Computed properties of ReWMoO9 (P2/m)

ReWMoO9 was modelled from W2MoO9 (Cmmm; itself made from WO3 by substitution) by replacing 50% of the W by Cr in an ordered pattern, then replacing Cr by Re.

The geometry is from PBEsol (Quantum ESPRESSO, 90 Ry cutoff) under symmetry constraints. Values from the machine-learned potential PET-OMat-S follow a separate relaxation.

Computing times, on virtual CPUs of a shared server
Method | k-points | One run
PBEsol (Quantum ESPRESSO) | 5×5×9 | 3.6 min on 16 CPUs
revTPSS (VASP) | 5×5×9 | not given
PET-OMat-S | n/a | under 1 s on 1 CPU
One run is the wall time to compute the 12-atom cell from scratch, at fixed geometry with those k-points, plus any analysis of its bands, orbitals and charges, which differs between methods.

A machine-learned potential finds that this structure, once disturbed, distorts and gains at least 9 meV per atom. The density of states is a broadened average over interpolated bands, and can be 20% or more from the value at the Fermi level itself.

data_ReWMoO9
_symmetry_space_group_name_H-M 'P2/m'
_symmetry_Int_Tables_number 10
_cell_length_a 7.341
_cell_length_b 3.773
_cell_length_c 7.345
_cell_angle_alpha 90
_cell_angle_beta 119.68
_cell_angle_gamma 90
loop_
_atom_site_label
_atom_site_fract_x
_atom_site_fract_y
_atom_site_fract_z
O1 0.2206 0 0.4315
O2 0.215 0 0.7848
O3 0.43 0 0.2186
O4 0.5 0.5 0.5
O5 0.5 0.5 0
O6 0 0.5 0.5
Mo1 0 0 0.5
Re1 0.5 0 0.5
W1 0.5 0 0

At 0 K, PET-OMat-S finds it unstable, with imaginary vibration at the zone centre (down to 118i cm⁻¹).

Formation energy (eV/atom): PBEsol gives −1.950
Volume per atom (Å³): PBEsol gives 14.73, PET-OMat-S gives 15.31
Bulk modulus (GPa): PET-OMat-S gives 165
Density of states within 0.4 eV of E_F (states/eV per atom): PBEsol gives 0.13

It has no band gap in PBEsol, and the states at the Fermi level are mainly O p, Mo d, Re d and W d.